Relaxed structures: TaVN2

Shear strain was applied to TaVN2 between [1-100] and [11-20]. The strain is the decrease of the right angle between them, in hundredths of a radian. Only the atoms relaxed in the strained cells.

TaVN2 (P-6), +1.8% shear strain between [1-100] and [11-20], relaxed in PBEsol (Quantum ESPRESSO):
{"group": "Pm", "cell": {"a": 4.996, "b": 5.628, "c": 5.036, "beta": 119.22}, "sites": [["N", "2c", 0.3802, 0.2456, 0.0048], ["N", "2c", 0.6253, 0.2456, 0.6202], ["N", "2c", 0.9969, 0.2455, 0.3761], ["Ta", "1a", 0.333, 0, 0.6669], ["Ta", "1b", 0.333, 0.5, 0.6677], ["Ta", "1b", 0.6661, 0.5, 0.332], ["V", "1a", 0.6669, 0, 0.3325], ["V", "2c", 0.9982, 0.2519, 0.9994]]}

TaVN2 (P-6), +3.6% shear strain between [1-100] and [11-20], relaxed in PBEsol (Quantum ESPRESSO):
{"group": "Pm", "cell": {"a": 4.957, "b": 5.628, "c": 5.036, "beta": 118.44}, "sites": [["N", "2c", 0.3807, 0.2456, 0.0053], ["N", "2c", 0.6259, 0.2456, 0.6201], ["N", "2c", 0.9981, 0.2454, 0.3766], ["Ta", "1a", 0.3326, 0, 0.6672], ["Ta", "1b", 0.3326, 0.5, 0.6687], ["Ta", "1b", 0.6655, 0.5, 0.3306], ["V", "1a", 0.6671, 0, 0.3318], ["V", "2c", 0.9964, 0.252, 0.9988]]}

TaVN2 (P-6), +5.4% shear strain between [1-100] and [11-20], relaxed in PBEsol (Quantum ESPRESSO):
{"group": "Pm", "cell": {"a": 4.918, "b": 5.628, "c": 5.037, "beta": 117.66}, "sites": [["N", "2c", 0.3812, 0.2456, 0.0059], ["N", "2c", 0.6265, 0.2456, 0.62], ["N", "2c", 0.9994, 0.2454, 0.3771], ["Ta", "1a", 0.3321, 0, 0.6676], ["Ta", "1b", 0.3321, 0.5, 0.6698], ["Ta", "1b", 0.6649, 0.5, 0.3293], ["V", "1a", 0.6674, 0, 0.3311], ["V", "2c", 0.9947, 0.2521, 0.9982]]}
